Relaxed structures: BaPbCl4

Films of BaPbCl4 with (101) faces were cut to different thicknesses. Each has the bulk's composition, and bare surfaces. Indices refer to the conventional cell of the ordered crystal (P4/mmm). On the cubic axes of the simpler crystal in which Ba and Pb aren't told apart, (101) is of the type {111}. The in-plane lattice was held at the bulk's, and all atoms relaxed.

BaPbCl4 (P4/mmm), relaxed in optB88-vdW (SIESTA):
{"group": "P4/mmm", "cell": {"a": 5.071, "c": 7.184}, "sites": [["Ba", "1a", 0, 0, 0], ["Cl", "4i", 0, 0.5, 0.259], ["Pb", "1d", 0.5, 0.5, 0.5]]}

The (101) surface of BaPbCl4 (P4/mmm), 4.1 Å film, relaxed in HSE06 (VASP):
6
Lattice="8.8006 0 0 0 5.0685 0 0 0 15.1234" pbc="T T F"
Cl 0.121 0 6.436
Cl 4.303 2.534 6.484
Ba 5.883 0 7.562
Pb 1.483 2.534 7.562
Cl 7.463 2.534 8.639
Cl 2.844 0 8.687

The (101) surface of BaPbCl4 (P4/mmm), 4.1 Å film, relaxed in PBEsol (GPAW):
6
Lattice="8.6834 0 0 0 4.9963 0 0 0 15.1234" pbc="T T F"
Cl 0.125 0 6.452
Cl 4.237 2.498 6.493
Ba 5.805 0 7.562
Pb 1.463 2.498 7.562
Cl 7.372 2.498 8.63
Cl 2.801 0 8.671

The (101) surface of BaPbCl4 (P4/mmm), 4.1 Å film, relaxed in r2SCAN (VASP):
6
Lattice="8.7884 0 0 0 5.059 0 0 0 15.1234" pbc="T T F"
Cl 0.126 0 6.432
Cl 4.291 2.53 6.484
Ba 5.875 0 7.562
Pb 1.481 2.53 7.562
Cl 7.459 2.53 8.639
Cl 2.836 0 8.692

The (101) surface of BaPbCl4 (P4/mmm), 4.1 Å film, relaxed in optB88-vdW (SIESTA):
6
Lattice="8.7908 0 0 0 5.0698 0 0 0 15.1234" pbc="T T F"
Cl 0.11 0 6.406
Cl 4.311 2.535 6.445
Ba 5.876 0 7.562
Pb 1.481 2.535 7.562
Cl 2.853 0 8.717
Cl 7.442 2.535 8.679

The (101) surface of BaPbCl4 (P4/mmm), 8.2 Å film, relaxed in HSE06 (VASP):
12
Lattice="8.8006 0 0 0 5.0685 0 0 0 19.2051" pbc="T T F"
Cl 0.101 0 6.537
Cl 4.314 2.534 6.468
Ba 5.888 0 7.493
Pb 1.515 2.534 7.652
Cl 2.915 0 8.6
Cl 7.39 2.534 8.655
Cl 5.934 0 10.606
Cl 1.459 2.534 10.55
Pb 7.333 2.534 11.553
Ba 2.961 0 11.712
Cl 8.748 0 12.668
Cl 4.534 2.534 12.737

The (101) surface of BaPbCl4 (P4/mmm), 8.2 Å film, relaxed in PBEsol (GPAW):
12
Lattice="8.6834 0 0 0 4.9963 0 0 0 19.2051" pbc="T T F"
Cl 4.233 2.498 6.498
Cl 0.12 0 6.572
Ba 5.804 0 7.51
Pb 1.486 2.498 7.674
Cl 2.872 0 8.622
Cl 7.301 2.498 8.65
Cl 5.858 0 10.583
Cl 1.43 2.498 10.555
Pb 7.244 2.498 11.531
Ba 2.927 0 11.695
Cl 8.61 0 12.633
Cl 4.498 2.498 12.707

The (101) surface of BaPbCl4 (P4/mmm), 8.2 Å film, relaxed in r2SCAN (VASP):
12
Lattice="8.7884 0 0 0 5.059 0 0 0 19.2051" pbc="T T F"
Cl 0.113 0 6.536
Cl 4.293 2.53 6.465
Ba 5.876 0 7.485
Pb 1.508 2.53 7.655
Cl 2.91 0 8.608
Cl 7.383 2.53 8.645
Cl 5.926 0 10.597
Cl 1.453 2.53 10.561
Pb 7.328 2.53 11.551
Ba 2.96 0 11.72
Cl 8.723 0 12.669
Cl 4.543 2.53 12.741

The (101) surface of BaPbCl4 (P4/mmm), 8.2 Å film, relaxed in optB88-vdW (SIESTA):
12
Lattice="8.7908 0 0 0 5.0698 0 0 0 19.2051" pbc="T T F"
Cl 4.306 2.535 6.429
Cl 0.121 0 6.496
Ba 5.878 0 7.474
Pb 1.508 2.535 7.625
Cl 2.921 0 8.624
Cl 7.382 2.535 8.622
Cl 5.917 0 10.582
Cl 1.456 2.535 10.583
Pb 7.331 2.535 11.58
Ba 2.96 0 11.731
Cl 8.718 0 12.709
Cl 4.532 2.535 12.776

The (101) surface of BaPbCl4 (P4/mmm), 12.2 Å film, relaxed in HSE06 (VASP):
18
Lattice="8.8006 0 0 0 5.0685 0 0 0 23.2869" pbc="T T F"
Cl 4.313 2.534 6.444
Cl 0.106 0 6.474
Ba 5.894 0 7.472
Pb 1.477 2.534 7.597
Cl 2.905 0 8.539
Cl 7.403 2.534 8.602
Cl 5.953 0 10.634
Cl 1.438 2.534 10.55
Ba 2.965 0 11.643
Pb 7.366 2.534 11.643
Cl 8.778 0 12.653
Cl 4.493 2.534 12.737
Cl 3.026 0 14.747
Cl 7.328 2.534 14.685
Pb 4.454 2.534 15.69
Ba 0.037 0 15.815
Cl 5.825 0 16.813
Cl 1.618 2.534 16.843

The (101) surface of BaPbCl4 (P4/mmm), 12.2 Å film, relaxed in PBEsol (GPAW):
18
Lattice="8.6834 0 0 0 4.9963 0 0 0 23.2869" pbc="T T F"
Cl 0.116 0 6.532
Cl 4.231 2.498 6.499
Ba 5.813 0 7.518
Pb 1.456 2.498 7.639
Cl 2.862 0 8.572
Cl 7.303 2.498 8.638
Cl 5.883 0 10.639
Cl 1.406 2.498 10.565
Ba 2.926 0 11.643
Pb 7.268 2.498 11.643
Cl 8.653 0 12.648
Cl 4.446 2.498 12.722
Cl 7.232 2.498 14.649
Cl 2.99 0 14.715
Pb 4.396 2.498 15.648
Ba 0.039 0 15.769
Cl 5.736 0 16.754
Cl 1.621 2.498 16.787

The (101) surface of BaPbCl4 (P4/mmm), 12.2 Å film, relaxed in r2SCAN (VASP):
18
Lattice="8.7884 0 0 0 5.059 0 0 0 23.2869" pbc="T T F"
Cl 4.29 2.53 6.44
Cl 0.114 0 6.472
Ba 5.884 0 7.467
Pb 1.474 2.53 7.596
Cl 2.901 0 8.541
Cl 7.389 2.53 8.6
Cl 5.949 0 10.629
Cl 1.429 2.53 10.552
Ba 2.961 0 11.643
Pb 7.356 2.53 11.643
Cl 8.762 0 12.657
Cl 4.493 2.53 12.735
Cl 3.022 0 14.746
Cl 7.322 2.53 14.687
Pb 4.449 2.53 15.691
Ba 0.039 0 15.82
Cl 5.809 0 16.814
Cl 1.632 2.53 16.847

The (101) surface of BaPbCl4 (P4/mmm), 12.2 Å film, relaxed in optB88-vdW (SIESTA):
18
Lattice="8.7908 0 0 0 5.0698 0 0 0 23.2869" pbc="T T F"
Cl 0.118 0 6.435
Cl 4.31 2.535 6.408
Ba 5.894 0 7.458
Pb 1.489 2.535 7.566
Cl 2.919 0 8.541
Cl 7.388 2.535 8.591
Cl 5.946 0 10.613
Cl 1.439 2.535 10.564
Ba 2.962 0 11.643
Pb 7.358 2.535 11.643
Cl 8.769 0 12.674
Cl 4.486 2.535 12.723
Cl 3.006 0 14.746
Cl 7.327 2.535 14.696
Pb 4.436 2.535 15.721
Ba 0.031 0 15.829
Cl 5.807 0 16.851
Cl 1.614 2.535 16.879

The (101) surface of BaPbCl4 (P4/mmm), 16.3 Å film, relaxed in HSE06 (VASP):
24
Lattice="8.8006 0 0 0 5.0685 0 0 0 27.3686" pbc="T T F"
Cl 4.311 2.534 6.399
Cl 0.105 0 6.456
Ba 5.893 0 7.423
Pb 1.494 2.534 7.577
Cl 2.917 0 8.511
Cl 7.387 2.534 8.575
Cl 1.442 2.534 10.503
Cl 5.958 0 10.582
Ba 2.974 0 11.626
Pb 7.322 2.534 11.566
Cl 8.776 0 12.594
Cl 4.51 2.534 12.662
Cl 7.304 2.534 14.707
Cl 3.038 0 14.774
Ba 0.04 0 15.743
Pb 4.492 2.534 15.803
Cl 5.856 0 16.787
Cl 1.571 2.534 16.865
Cl 4.427 2.534 18.794
Cl 0.096 0 18.858
Pb 1.519 2.534 19.792
Ba 5.921 0 19.945
Cl 2.908 0 20.912
Cl 7.503 2.534 20.97

The (101) surface of BaPbCl4 (P4/mmm), 16.3 Å film, relaxed in PBEsol (GPAW):
24
Lattice="8.6834 0 0 0 4.9963 0 0 0 27.3686" pbc="T T F"
Cl 0.117 0 6.538
Cl 4.229 2.498 6.482
Ba 5.81 0 7.495
Pb 1.465 2.498 7.646
Cl 2.871 0 8.572
Cl 7.292 2.498 8.632
Cl 1.408 2.498 10.55
Cl 5.881 0 10.612
Ba 2.936 0 11.65
Pb 7.236 2.498 11.6
Cl 8.65 0 12.601
Cl 4.451 2.498 12.695
Cl 7.205 2.498 14.674
Cl 3.007 0 14.768
Ba 0.037 0 15.719
Pb 4.421 2.498 15.768
Cl 5.775 0 16.756
Cl 1.565 2.498 16.819
Cl 4.364 2.498 18.737
Cl 0.102 0 18.796
Pb 1.508 2.498 19.722
Ba 5.847 0 19.873
Cl 2.856 0 20.83
Cl 7.428 2.498 20.886

The (101) surface of BaPbCl4 (P4/mmm), 16.3 Å film, relaxed in r2SCAN (VASP):
24
Lattice="8.7884 0 0 0 5.059 0 0 0 27.3686" pbc="T T F"
Cl 4.288 2.53 6.399
Cl 0.113 0 6.456
Ba 5.88 0 7.423
Pb 1.485 2.53 7.577
Cl 2.91 0 8.516
Cl 7.376 2.53 8.572
Cl 1.432 2.53 10.512
Cl 5.952 0 10.58
Ba 2.972 0 11.627
Pb 7.32 2.53 11.573
Cl 8.76 0 12.594
Cl 4.504 2.53 12.674
Cl 7.294 2.53 14.695
Cl 3.037 0 14.774
Ba 0.038 0 15.741
Pb 4.478 2.53 15.795
Cl 5.846 0 16.789
Cl 1.577 2.53 16.856
Cl 4.421 2.53 18.796
Cl 0.1 0 18.852
Pb 1.525 2.53 19.791
Ba 5.918 0 19.945
Cl 2.896 0 20.913
Cl 7.51 2.53 20.97

The (101) surface of BaPbCl4 (P4/mmm), 16.3 Å film, relaxed in optB88-vdW (SIESTA):
24
Lattice="8.7908 0 0 0 5.0698 0 0 0 27.3686" pbc="T T F"
Cl 0.12 0 6.417
Cl 4.308 2.535 6.37
Ba 5.89 0 7.416
Pb 1.495 2.535 7.55
Cl 2.925 0 8.521
Cl 7.382 2.535 8.557
Cl 1.443 2.535 10.534
Cl 5.946 0 10.567
Ba 2.976 0 11.628
Pb 7.336 2.535 11.583
Cl 8.769 0 12.596
Cl 4.491 2.535 12.682
Cl 7.31 2.535 14.687
Cl 3.032 0 14.773
Ba 0.034 0 15.74
Pb 4.464 2.535 15.786
Cl 5.855 0 16.802
Cl 1.567 2.535 16.835
Cl 0.085 0 18.848
Cl 4.419 2.535 18.812
Pb 1.515 2.535 19.819
Ba 5.911 0 19.953
Cl 2.89 0 20.952
Cl 7.492 2.535 20.998
